Hexagonal HfZrFe2Si2 from first principles

HfZrFe2Si2 was derived from HfZrRe2Si2 (Amm2; itself made from HfReSi by substitution) by rearranging the Zr and Hf atoms into a pattern of space group P-62m, then replacing Re by Fe.

We optimised the atoms and lattice with plane-wave PBE in VASP, keeping the symmetry. For comparison we relaxed it with the machine-learned potential SevenNet-l3i5.

Computing times, on virtual CPUs of a shared server
Method | k-points | One run
PBE (VASP) | 5×5×5 | 3.6 min on 8 CPUs
SevenNet-l3i5 | n/a | 1.1 s on 1 CPU
One run is the wall time to compute the 18-atom cell from scratch, at fixed geometry with those k-points, plus any analysis of its bands, orbitals and charges, which differs between methods.

The density of states is a broadened average over interpolated bands, and can be 20% or more from the value at the Fermi level itself. Bulk HfZrFe2Si2 was computed with parallel spins. At its relaxed geometry under PBE, the lower of two antiparallel starts ends within 15 meV per magnetic atom, so the true order is left open.

data_HfZrFe2Si2
_symmetry_space_group_name_H-M 'P-62m'
_symmetry_Int_Tables_number 189
_cell_length_a 6.543
_cell_length_b 6.543
_cell_length_c 7.177
_cell_angle_alpha 90
_cell_angle_beta 90
_cell_angle_gamma 120
loop_
_atom_site_label
_atom_site_fract_x
_atom_site_fract_y
_atom_site_fract_z
Si1 0.3333 0.6667 0.2486
Si2 0 0 0.5
Si3 0 0 0
Zr1 0 0.4122 0.5
Hf1 0 0.4113 0
Fe1 0 0.7564 0.2457

Formation energy (eV/atom): PBE gives −0.714, SevenNet-l3i5 gives −0.753
Spin moment per atom (μB): PBE gives 0.23
Volume per atom (Å³): PBE gives 14.78, SevenNet-l3i5 gives 14.73
Bulk modulus (GPa): SevenNet-l3i5 gives 181
Density of states within 0.4 eV of E_F (states/eV per atom): PBE gives 0.70

It has no band gap in PBE, and the states at the Fermi level are mainly Fe d.

At 0 K, SevenNet-l3i5 finds no imaginary vibration in a supercell of 72 atoms.